Orthorhombic Pd3Cu3Sb2 from first principles

This crystal was modelled from Ag3Cu3Sn2 (Pmm2; itself made from Cu3Sn by substitution) by replacing Sn by Sb, then replacing Ag by Pd.

How was it computed?
The geometry is from LDA (VASP, 500 eV cutoff) under symmetry constraints. Values from the machine-learned potential PET-OMat-S follow a separate relaxation.

Computing times, on virtual CPUs of a shared server
Method | k-points | One run
LDA (VASP) | 9×7×7 | 2.2 min on 2 CPUs
LAK (VASP) | 9×7×7 | 7.5 min on 6 CPUs
PET-OMat-S | n/a | under 1 s on 1 CPU
One run is the wall time to compute the 8-atom cell from scratch, at fixed geometry with those k-points, plus any analysis of its bands, orbitals and charges, which differs between methods.

The density of states is a broadened average over interpolated bands, and can be 20% or more from the value at the Fermi level itself.

Where are the atoms?
The crystal is orthorhombic (Pmm2). Its primitive cell in JSON:
{"lattice_angstrom": [[4.4319, 0.0, 0.0], [0.0, 5.7194, 0.0], [0.0, 0.0, 4.654]], "species": ["Cu", "Cu", "Cu", "Pd", "Pd", "Pd", "Sb", "Sb"], "fractional": [[0.5, 0.0, 0.3238], [0.0, 0.7642, 0.1667], [0.0, 0.2358, 0.1667], [0.5, 0.7572, 0.8459], [0.5, 0.2428, 0.8459], [0.0, 0.5, 0.6535], [0.5, 0.5, 0.3257], [0.0, 0.0, 0.6717]]}

What is known of its stability?
At 0 K, PET-OMat-S finds no imaginary vibration in a supercell of 64 atoms.

What does the calculation predict?
Property | LDA | PET-OMat-S
Formation energy (eV/atom) | −0.209 | −0.201
Volume per atom (Å³) | 14.75 | 15.78
Bulk modulus (GPa) | n/a | 126
Density of states at E_F (states/eV per atom) | 0.38 | n/a

It has no band gap in LDA.